Relaxed structures: Cd2SeTe

In Cd2SeTe, every Cd atom was replaced by Zn or Hg. Each began in the structure of Cd2SeTe, and the atoms and the lattice relaxed within its symmetry.

Cd2SeTe (R3m), relaxed in PBEsol (VASP):
{"group": "R3m", "cell": {"a": 4.45, "c": 21.801}, "sites": [["Cd", "3a", 0, 0, 0.005], ["Cd", "3a", 0, 0, 0.4948], ["Se", "3a", 0, 0, 0.374], ["Te", "3a", 0, 0, 0.8761]]}

Zn2SeTe (R3m), relaxed in PBEsol (VASP):
{"group": "R3m", "cell": {"a": 4.145, "c": 20.288}, "sites": [["Se", "3a", 0, 0, 0.3745], ["Te", "3a", 0, 0, 0.8757], ["Zn", "3a", 0, 0, 0.0051], ["Zn", "3a", 0, 0, 0.4947]]}

Hg2SeTe (R3m), relaxed in PBEsol (VASP):
{"group": "R3m", "cell": {"a": 4.48, "c": 21.941}, "sites": [["Hg", "3a", 0, 0, 0.0044], ["Hg", "3a", 0, 0, 0.4953], ["Se", "3a", 0, 0, 0.3744], ["Te", "3a", 0, 0, 0.8759]]}

Hg2SeTe (R3m), held on the lattice of Cd2SeTe, relaxed in PBEsol (VASP):
{"group": "R3m", "cell": {"a": 4.45, "c": 21.801}, "sites": [["Hg", "3a", 0, 0, 0.5048], ["Hg", "3a", 0, 0, 0.9955], ["Se", "3a", 0, 0, 0.6257], ["Te", "3a", 0, 0, 0.124]]}
